Relaxed structures: HfTe2

In HfTe2, one Hf atom in 9 was replaced by K or Fe. All runs used one cell of 27 atoms, in which the atoms and the lattice relaxed.

K substituting for Hf in HfTe2 (P-3m1), 1 in 9, relaxed in r2SCAN+rVV10:
{"group": "R-3m", "cell": {"a": 12.082, "c": 20.124}, "sites": [["Hf", "6c", 0, 0, 0.3294], ["Hf", "18f", 0, 0.3329, 0], ["K", "3a", 0, 0, 0], ["Te", "18h", 0.0827, 0.5413, 0.7566], ["Te", "18h", 0.1087, 0.2173, 0.4175], ["Te", "18h", 0.1098, 0.5549, 0.4209]]}

K substituting for Hf in HfTe2 (P-3m1), 1 in 9, relaxed in rVV10:
{"group": "R-3m", "cell": {"a": 12.23, "c": 20.12}, "sites": [["Hf", "6c", 0, 0, 0.3296], ["Hf", "18f", 0, 0.3322, 0], ["K", "3a", 0, 0, 0], ["Te", "18h", 0.0839, 0.542, 0.7578], ["Te", "18h", 0.1089, 0.2178, 0.4187], ["Te", "18h", 0.1099, 0.555, 0.4221]]}

Fe substituting for Hf in HfTe2 (P-3m1), 1 in 9, spin-polarized, relaxed in r2SCAN+rVV10:
{"group": "R-3m", "cell": {"a": 11.876, "c": 20.173}, "sites": [["Fe", "3a", 0, 0, 0], ["Hf", "6c", 0, 0, 0.3342], ["Hf", "18f", 0, 0.3318, 0], ["Te", "18h", 0.1088, 0.2176, 0.0843], ["Te", "18h", 0.1107, 0.5553, 0.0871], ["Te", "18h", 0.1108, 0.2217, 0.7534]]}

Fe substituting for Hf in HfTe2 (P-3m1), 1 in 9, spin-polarized, relaxed in rVV10:
{"group": "R-3m", "cell": {"a": 11.95, "c": 20.188}, "sites": [["Fe", "3a", 0, 0, 0], ["Hf", "6c", 0, 0, 0.3353], ["Hf", "18f", 0, 0.3311, 0], ["Te", "18h", 0.1046, 0.2092, 0.0837], ["Te", "18h", 0.1095, 0.5548, 0.0892], ["Te", "18h", 0.1106, 0.2212, 0.7546]]}
